Relaxed structures: NbTi3O8

Biaxial strain was applied to NbTi3O8 in the (100) plane. Positive strain is tensile. Indices refer to the conventional cell of the ordered crystal (Pmm2). The atoms and the rest of the lattice relaxed, so that the only stress is the imposed one.

NbTi3O8 (Pmm2), +1.5% biaxial strain in the (100) plane, relaxed in r2SCAN (VASP):
{"group": "Pmm2", "cell": {"a": 3.817, "b": 6.167, "c": 9.081}, "sites": [["Nb", "1b", 0, 0.5, 0.1392], ["O", "1a", 0, 0, 0.586], ["O", "1b", 0, 0.5, 0.9153], ["O", "1c", 0.5, 0, 0.4174], ["O", "1d", 0.5, 0.5, 0.0803], ["O", "2g", 0, 0.2521, 0.256], ["O", "2h", 0.5, 0.2527, 0.7447], ["Ti", "1a", 0, 0, 0.372], ["Ti", "1c", 0.5, 0, 0.636], ["Ti", "1d", 0.5, 0.5, 0.8523]]}

NbTi3O8 (Pmm2), +1.5% biaxial strain in the (100) plane, relaxed in PBEsol (Quantum ESPRESSO):
{"group": "Pmm2", "cell": {"a": 3.808, "b": 6.15, "c": 9.027}, "sites": [["Nb", "1b", 0, 0.5, 0.1391], ["O", "1a", 0, 0, 0.5867], ["O", "1b", 0, 0.5, 0.9147], ["O", "1c", 0.5, 0, 0.4169], ["O", "1d", 0.5, 0.5, 0.0803], ["O", "2g", 0, 0.2518, 0.2566], ["O", "2h", 0.5, 0.253, 0.7443], ["Ti", "1a", 0, 0, 0.3725], ["Ti", "1c", 0.5, 0, 0.6357], ["Ti", "1d", 0.5, 0.5, 0.8522]]}

NbTi3O8 (Pmm2), +3% biaxial strain in the (100) plane, relaxed in r2SCAN (VASP):
{"group": "Pmm2", "cell": {"a": 3.774, "b": 6.258, "c": 9.215}, "sites": [["Nb", "1b", 0, 0.5, 0.1415], ["O", "1a", 0, 0, 0.5836], ["O", "1b", 0, 0.5, 0.9173], ["O", "1c", 0.5, 0, 0.4193], ["O", "1d", 0.5, 0.5, 0.0787], ["O", "2g", 0, 0.2528, 0.2555], ["O", "2h", 0.5, 0.2525, 0.7451], ["Ti", "1a", 0, 0, 0.3696], ["Ti", "1c", 0.5, 0, 0.6385], ["Ti", "1d", 0.5, 0.5, 0.8503]]}

NbTi3O8 (Pmm2), +3% biaxial strain in the (100) plane, relaxed in PBEsol (Quantum ESPRESSO):
{"group": "Pmm2", "cell": {"a": 3.765, "b": 6.241, "c": 9.16}, "sites": [["Nb", "1b", 0, 0.5, 0.1415], ["O", "1a", 0, 0, 0.5841], ["O", "1b", 0, 0.5, 0.9169], ["O", "1c", 0.5, 0, 0.4192], ["O", "1d", 0.5, 0.5, 0.0784], ["O", "2g", 0, 0.2522, 0.2561], ["O", "2h", 0.5, 0.2528, 0.7447], ["Ti", "1a", 0, 0, 0.3698], ["Ti", "1c", 0.5, 0, 0.6383], ["Ti", "1d", 0.5, 0.5, 0.8502]]}

NbTi3O8 (Pmm2), +4.5% biaxial strain in the (100) plane, relaxed in r2SCAN (VASP):
{"group": "Pmm2", "cell": {"a": 3.733, "b": 6.349, "c": 9.349}, "sites": [["Nb", "1b", 0, 0.5, 0.1438], ["O", "1a", 0, 0, 0.5818], ["O", "1b", 0, 0.5, 0.9188], ["O", "1c", 0.5, 0, 0.4209], ["O", "1d", 0.5, 0.5, 0.0776], ["O", "2g", 0, 0.2534, 0.2549], ["O", "2h", 0.5, 0.2524, 0.7454], ["Ti", "1a", 0, 0, 0.3673], ["Ti", "1c", 0.5, 0, 0.6409], ["Ti", "1d", 0.5, 0.5, 0.8484]]}

NbTi3O8 (Pmm2), +4.5% biaxial strain in the (100) plane, relaxed in PBEsol (Quantum ESPRESSO):
{"group": "Pmm2", "cell": {"a": 3.722, "b": 6.332, "c": 9.293}, "sites": [["Nb", "1b", 0, 0.5, 0.1438], ["O", "1a", 0, 0, 0.582], ["O", "1b", 0, 0.5, 0.9186], ["O", "1c", 0.5, 0, 0.4211], ["O", "1d", 0.5, 0.5, 0.077], ["O", "2g", 0, 0.2527, 0.2554], ["O", "2h", 0.5, 0.2526, 0.7452], ["Ti", "1a", 0, 0, 0.3672], ["Ti", "1c", 0.5, 0, 0.6409], ["Ti", "1d", 0.5, 0.5, 0.8483]]}

NbTi3O8 (Pmm2), +4.5% biaxial strain in the (100) plane, other dimensions held, relaxed in r2SCAN (VASP):
{"group": "Pmm2", "cell": {"a": 3.859, "b": 6.349, "c": 9.349}, "sites": [["Nb", "1b", 0, 0.5, 0.1411], ["O", "1a", 0, 0, 0.5813], ["O", "1b", 0, 0.5, 0.9194], ["O", "1c", 0.5, 0, 0.4204], ["O", "1d", 0.5, 0.5, 0.0799], ["O", "2g", 0, 0.2547, 0.2545], ["O", "2h", 0.5, 0.253, 0.7451], ["Ti", "1a", 0, 0, 0.3701], ["Ti", "1c", 0.5, 0, 0.6379], ["Ti", "1d", 0.5, 0.5, 0.8505]]}

NbTi3O8 (Pmm2), +4.5% biaxial strain in the (100) plane, other dimensions held, relaxed in PBEsol (Quantum ESPRESSO):
{"group": "Pmm2", "cell": {"a": 3.85, "b": 6.332, "c": 9.293}, "sites": [["Nb", "1b", 0, 0.5, 0.1411], ["O", "1a", 0, 0, 0.5816], ["O", "1b", 0, 0.5, 0.9191], ["O", "1c", 0.5, 0, 0.4203], ["O", "1d", 0.5, 0.5, 0.0796], ["O", "2g", 0, 0.2539, 0.2551], ["O", "2h", 0.5, 0.2533, 0.7449], ["Ti", "1a", 0, 0, 0.3701], ["Ti", "1c", 0.5, 0, 0.6377], ["Ti", "1d", 0.5, 0.5, 0.8505]]}
